Relaxed structures: GaAs

In GaAs, every As atom was replaced by N, P or Sb. Each began in the structure of GaAs, and the atoms and the lattice relaxed within its symmetry.

GaAs (F-43m), relaxed in LDA (SIESTA):
{"group": "F-43m", "cell": {"a": 5.644}, "sites": [["As", "4c", 0.25, 0.25, 0.25], ["Ga", "4a", 0, 0, 0]]}

GaN (F-43m), relaxed in r2SCAN (GPAW):
{"group": "F-43m", "cell": {"a": 4.54}, "sites": [["Ga", "4a", 0, 0, 0], ["N", "4c", 0.25, 0.25, 0.25]]}

GaP (F-43m), relaxed in LDA (SIESTA):
{"group": "F-43m", "cell": {"a": 5.419}, "sites": [["Ga", "4a", 0, 0, 0], ["P", "4c", 0.25, 0.25, 0.25]]}

GaP (F-43m), held on the lattice of GaAs, relaxed in r2SCAN (GPAW):
{"group": "F-43m", "cell": {"a": 5.679}, "sites": [["Ga", "4a", 0, 0, 0], ["P", "4c", 0.25, 0.25, 0.25]]}

GaP (F-43m), held on the lattice of GaAs, relaxed in LDA (SIESTA):
{"group": "F-43m", "cell": {"a": 5.644}, "sites": [["Ga", "4a", 0, 0, 0], ["P", "4c", 0.25, 0.25, 0.25]]}
